Tetragonal CsCaBrCl2 from first principles

CsCaBrCl2 was built from CsSrCl3 (P4/mbm) by replacing Sr by Ca, then replacing 33.3% of the Cl by Br in an ordered pattern.

How was it computed?
The geometry is from r2SCAN (our DFT code, 500 eV cutoff) under symmetry constraints. Single-point runs followed with G0W0@r2SCAN (VASP). Values from PBEsol (our DFT code) follow a separate relaxation.

Computing times, on virtual CPUs of a shared AMD EPYC server
Method | k-points | One run
r2SCAN (our DFT code) | 4×4×5 | 57 s on 1 CPU
PBEsol (our DFT code) | 4×4×5 | 31 s on 1 CPU
HSE06 (VASP) | 2×2×3 | not given
G0W0@r2SCAN (VASP) | 2×2×3 | not given
evGW0@r2SCAN (VASP) | 2×2×2 | not given
G0W0+BSE (VASP) | 3×3×4 | not given
One run is the wall time to compute the 10-atom cell from scratch, at fixed geometry with those k-points, plus any analysis of its bands, orbitals and charges, which differs between methods. The time of a method with +BSE in its name includes its semilocal bands and screening, but not the run whose gap it borrows.

The G0W0@r2SCAN k-mesh misses a band edge, which was reached by a step of 0.10 eV along the r2SCAN bands. The formation energy's elemental references include the Br2 molecule.

Where are the atoms?
The crystal is tetragonal (P4/mbm). Its primitive cell in POSCAR format:
CsCaBrCl2
1.0
7.5907 0 0
0 7.5907 0
0 0 5.7685
Br Cl Ca Cs
2 4 2 2
Direct
0 0 0.5
0.5 0.5 0.5
0.2115 0.7115 0
0.7885 0.2885 0
0.2885 0.2115 0
0.7115 0.7885 0
0 0 0
0.5 0.5 0
0 0.5 0.5
0.5 0 0.5

What is known of its stability?
At 0 K, r2SCAN finds no imaginary vibration at the zone centre.

What does the calculation predict?
Band gap (eV): r2SCAN gives 5.75, G0W0@r2SCAN gives 7.83, PBEsol gives 5.06
Formation energy (eV/atom): r2SCAN gives −2.538, PBEsol gives −2.281
Volume per atom (Å³): r2SCAN gives 33.24, PBEsol gives 32.00
Mean static permittivity: r2SCAN gives 8.0, PBEsol gives 8.9
Bulk modulus (GPa): PBEsol gives 24
Harmonic-mean electron mass (m_e): r2SCAN gives 0.734, PBEsol gives 0.534

In r2SCAN the gap is indirect; the valence edge is mainly Br p and Cl p; the conduction edge is mainly Ca d. The self-consistent evGW0@r2SCAN in the program VASP gives a band gap of 8.01 eV. Excitons were added by the Bethe-Salpeter equation (G0W0+BSE, in VASP), on PBEsol bands moved rigidly to the gap of G0W0@r2SCAN. In tests, such excitons' binding energies lay up to 35% above those of published calculations. The ions are held still. In a polar crystal their screening weakens the real binding, at times severalfold if it is well under 1 eV. The equation's k-mesh and limited bands can put its refractive index 5% off, or 10% near the absorption edge. Too narrow a borrowed gap puts the excitons too low by as much, and an index too high. In G0W0+BSE, the lowest direct exciton's binding energy is 0.94 eV, the lowest bright exciton's energy is 7.13 eV and the mean refractive index at 589 nm is 1.73. The binding energy counts from the smallest direct gap, and that exciton is dark or weak.